Orthorhombic W2IrRh3Al2 from first principles

This crystal was modelled from WRh2Al (P4/mmm) by replacing 25% of the Rh by Ir in an ordered pattern, then rearranging the Ir and Rh atoms into a pattern of space group Cmmm.

The geometry is from r2SCAN (our DFT code, 500 eV cutoff) under symmetry constraints. Single-point runs followed with the hybrid HSE06 (our DFT code). Values from PBEsol (our DFT code) and the machine-learned potential PET-OMAD-S follow a separate relaxation.

Computing times, on virtual CPUs of a shared AMD EPYC server
Method | k-points | One run
r2SCAN (our DFT code) | 5×6×6 | 1.7 min on 1 CPU
r2SCAN (GPAW) | 5×6×6 | not given
PBEsol (our DFT code) | 5×6×6 | 70 s on 1 CPU
OFR2 (VASP) | 5×6×6 | not given
SCAN (VASP) | 5×6×6 | not given
HSE06 (our DFT code) | 5×6×6 | 92 s on 8 CPUs
PET-OMAD-S | n/a | under 1 s on 1 CPU
One run is the wall time to compute the 16-atom cell from scratch, at fixed geometry with those k-points, plus any analysis of its bands, orbitals and charges, which differs between methods.

HSE06 tends to make a metal's bands too wide and its moments too large, so a GGA is often nearer to measurement. The density of states is a broadened average over interpolated bands, and can be 20% or more from the value at the Fermi level itself.

Property | Method and value
Formation energy (eV/atom) | r2SCAN gives −0.654, PBEsol gives −0.627, PET-OMAD-S gives −0.598
Volume per atom (Å³) | r2SCAN gives 13.95, PBEsol gives 13.83, PET-OMAD-S gives 13.85
Bulk modulus (GPa) | PBEsol gives 273, PET-OMAD-S gives 246
Density of states within 0.4 eV of E_F (states/eV per atom) | r2SCAN gives 0.32, HSE06 gives 0.22, PBEsol gives 0.35
Shear modulus (GPa) | PBEsol gives 159, PET-OMAD-S gives 135
Debye temperature from elasticity (K) | PBEsol gives 467, PET-OMAD-S gives 431

It has no band gap in r2SCAN, and the states at the Fermi level are mainly W d and Rh d. It has none in HSE06 either.

At 0 K, PBEsol finds no imaginary vibration at the zone centre.

The crystal is orthorhombic, Cmmm (No. 65), with a = 5.660 Å, b = 13.968 Å, c = 5.645 Å. Its sites are Al 8m (1/4, 1/4, 0.251); Ir 4i (0, 0.1332, 0); Rh 4j (0, 0.3650, 1/2), 4j (0, 0.1353, 1/2), 4i (0, 0.3640, 0); W 8o (0.250, 0, 0.248).